Relaxed structures from a DFT study of H on Sb's site in InSb (F-43m)

They can include metastable forms and reference structures, such as a clean host or a free molecule. Learned potentials proposed many of the starting structures, and made any amorphous part.

A periodic cell (HIn27Sb26, charge -1, net moment 1 μB), relaxed in DD-RSH-CAM:
54
Lattice="9.7811 0 -9.7811 0 9.7811 -9.7811 9.7811 9.7811 0" pbc="T T T"
In 12.832 13.053 -19.319
H 11.106 10.277 -18.32
Sb 17.913 17.882 -17.953
Sb 14.682 14.651 -17.873
In 12.549 10.246 -16.665
In 10.293 12.87 -16.592
In 9.782 6.531 -16.266
In 6.602 9.809 -16.293
In 16.283 12.986 -16.214
In 13.105 16.338 -16.231
Sb 11.424 8.273 -14.768
Sb 14.584 11.268 -14.754
Sb 8.311 11.513 -14.805
Sb 11.47 14.638 -14.676
Sb 17.953 14.644 -14.641
Sb 14.747 17.987 -14.626
In 13.033 6.607 -13.112
In 9.765 9.8 -13.07
In 13.151 13.019 -13.057
In 9.819 3.252 -12.991
In 6.557 6.511 -13.004
In 3.273 9.787 -13
In 16.333 9.842 -13.034
Sb 11.413 17.845 -11.474
Sb 11.436 4.936 -11.396
Sb 8.143 8.202 -11.385
Sb 14.686 8.169 -11.429
Sb 11.438 11.422 -11.435
Sb 8.15 14.632 -11.422
Sb 14.734 14.645 -11.362
Sb 18.032 11.364 -11.328
Sb 4.789 11.49 -11.311
In 9.756 6.53 -9.766
In 3.328 6.555 -9.773
In 6.469 9.807 -9.758
In 13.052 9.793 -9.777
In 9.817 13.035 -9.769
In 6.637 3.278 -9.724
In 0.109 9.693 -9.733
Sb 14.716 11.414 -8.153
Sb 11.427 14.705 -8.155
Sb 11.447 8.135 -8.138
Sb 4.75 8.324 -8.088
Sb 8.152 11.424 -8.14
Sb 8.28 4.848 -8.041
In 6.475 6.589 -6.583
In 9.799 9.777 -6.53
In 13.046 13.036 -6.542
Sb 4.885 4.917 -4.924
Sb 8.137 8.158 -4.907
Sb 11.428 11.408 -4.884
In 6.517 3.259 -3.308
In 9.752 6.471 -3.324
In 6.492 6.486 -0.028

A periodic cell (HIn27Sb26, charge -2), relaxed in DD-RSH-CAM:
54
Lattice="9.7811 0 -9.7811 0 9.7811 -9.7811 9.7811 9.7811 0" pbc="T T T"
In 16.322 16.357 -19.471
In 10.29 10.237 -19.334
Sb 14.453 14.592 -18.151
Sb 18.091 18.119 -18.059
H 11.645 10.189 -17.616
In 10.266 13.024 -16.608
In 12.896 9.722 -16.363
In 16.146 13.119 -16.425
In 6.646 9.834 -16.337
In 13.114 16.313 -16.337
In 19.503 16.368 -16.34
Sb 14.543 11.413 -14.802
Sb 8.334 11.542 -14.816
Sb 17.865 14.663 -14.766
Sb 11.395 14.783 -14.677
Sb 14.719 18.016 -14.728
Sb 11.423 8.052 -14.598
In 9.776 9.803 -13.097
In 16.24 9.904 -13.094
In 13.013 13.086 -13.098
In 16.291 16.317 -13.096
In 3.317 9.808 -13.007
In 6.529 13.015 -12.981
In 19.47 13.076 -13.041
Sb 8.088 8.227 -11.453
Sb 14.71 8.181 -11.412
Sb 17.996 11.311 -11.393
Sb 11.413 11.428 -11.432
Sb 8.144 14.712 -11.385
Sb 14.695 14.657 -11.443
Sb 11.416 18.016 -11.37
Sb 11.379 4.832 -11.35
Sb 4.678 11.547 -11.214
In 6.602 3.252 -9.841
In 9.729 6.567 -9.841
In 6.43 9.828 -9.797
In 13.051 9.801 -9.78
In 9.785 13.055 -9.775
In 13.068 16.324 -9.832
In 12.234 2.936 -9.307
Sb 11.397 8.162 -8.164
Sb 8.107 11.438 -8.158
Sb 14.709 11.445 -8.166
Sb 11.415 14.714 -8.157
Sb 8.236 4.846 -8.145
Sb 4.917 8.113 -8.118
In 6.585 6.484 -6.5
In 9.786 9.825 -6.529
In 13.03 13.046 -6.533
Sb 4.912 4.857 -4.87
Sb 8.131 8.207 -4.882
Sb 11.406 11.441 -4.858
In 3.297 6.457 -3.159
In 9.775 6.617 -3.206

A periodic cell (HIn27Sb26, charge -4), relaxed in DD-RSH-CAM:
54
Lattice="9.7811 0 -9.7811 0 9.7811 -9.7811 9.7811 9.7811 0" pbc="T T T"
In 16.296 16.34 -19.478
In 10.265 10.237 -18.93
Sb 14.623 14.607 -17.936
Sb 17.986 18.003 -17.94
In 12.419 10.192 -16.772
In 10.273 12.528 -16.831
In 12.943 16.178 -16.252
In 9.694 6.533 -16.214
In 6.54 9.722 -16.221
In 16.176 12.925 -16.24
Sb 14.442 11.197 -14.815
Sb 8.293 11.469 -14.817
Sb 11.185 14.537 -14.783
Sb 11.424 8.203 -14.709
Sb 14.617 17.846 -14.658
Sb 17.885 14.549 -14.636
In 12.995 13.028 -13.183
In 9.702 9.723 -13.067
In 12.969 6.551 -13.013
In 16.286 9.97 -13.026
In 16.249 16.204 -13
In 9.897 16.372 -13.015
In 13.03 19.499 -12.973
In 19.49 12.932 -12.919
Sb 5.037 11.424 -11.552
Sb 11.408 4.823 -11.36
Sb 8.135 8.061 -11.375
Sb 14.684 8.172 -11.415
Sb 11.372 11.399 -11.446
Sb 14.614 14.551 -11.383
Sb 8.164 14.744 -11.403
Sb 18.06 11.212 -11.185
Sb 11.315 18.077 -11.249
In 6.635 3.26 -9.753
In 3.29 6.584 -9.81
In 6.476 9.719 -9.773
In 13.038 9.801 -9.776
In 3.328 12.902 -9.847
In 9.78 13.06 -9.774
In 9.729 6.41 -9.687
H 2.524 11.528 -9.099
Sb 11.4 8.129 -8.14
Sb 4.751 8.29 -8.068
Sb 8.126 11.396 -8.149
Sb 14.702 11.404 -8.114
Sb 11.393 14.728 -8.128
Sb 8.225 4.785 -7.951
In 6.493 6.599 -6.602
In 3.254 3.277 -6.509
In 9.748 9.753 -6.479
Sb 4.885 4.954 -4.89
Sb 11.411 11.397 -4.853
Sb 8.098 8.164 -4.822
In 6.666 3.305 -3.391

A periodic cell (HIn27Sb26, charge -3, net moment 1 μB), relaxed in DD-RSH-CAM:
54
Lattice="9.7811 0 -9.7811 0 9.7811 -9.7811 9.7811 9.7811 0" pbc="T T T"
In 16.295 16.297 -19.479
H 11.799 11.873 -19.076
In 10.286 10.239 -18.928
Sb 17.978 17.992 -17.986
Sb 14.615 14.578 -17.941
In 12.429 10.263 -16.687
In 10.134 12.525 -16.509
In 12.965 16.168 -16.268
In 19.457 16.304 -16.258
In 16.283 19.433 -16.268
In 16.185 12.912 -16.246
Sb 11.388 8.235 -14.77
Sb 14.511 11.171 -14.774
Sb 8.179 11.34 -14.703
Sb 11.28 14.536 -14.703
Sb 17.883 14.556 -14.661
Sb 14.607 17.824 -14.643
In 13.044 6.642 -13.132
In 13.067 12.983 -13.124
In 9.726 9.673 -13.001
In 16.353 9.925 -12.996
In 19.511 12.96 -12.954
In 16.263 16.193 -13.007
In 9.887 16.367 -12.985
In 13.025 19.505 -12.988
Sb 11.427 4.953 -11.519
Sb 4.977 11.419 -11.496
Sb 14.72 8.159 -11.414
Sb 11.393 11.376 -11.43
Sb 14.649 14.561 -11.353
Sb 8.178 14.715 -11.394
Sb 8.101 8.05 -11.341
Sb 18.126 11.22 -11.197
Sb 11.338 18.078 -11.239
In 6.644 3.206 -9.768
In 3.306 6.589 -9.79
In 13.052 9.766 -9.778
In 9.802 13.042 -9.768
In 9.774 6.407 -9.735
In 6.468 9.74 -9.745
Sb 11.411 8.107 -8.145
Sb 8.144 11.395 -8.145
Sb 14.704 11.383 -8.125
Sb 11.405 14.725 -8.136
Sb 8.299 4.717 -8.012
Sb 4.754 8.3 -8.033
In 6.554 6.568 -6.609
In 9.78 9.754 -6.497
In 13.041 13.047 -6.533
Sb 4.917 4.935 -4.934
Sb 11.423 11.405 -4.868
Sb 8.146 8.147 -4.843
In 6.613 3.309 -3.331
In 3.248 3.249 -0.146
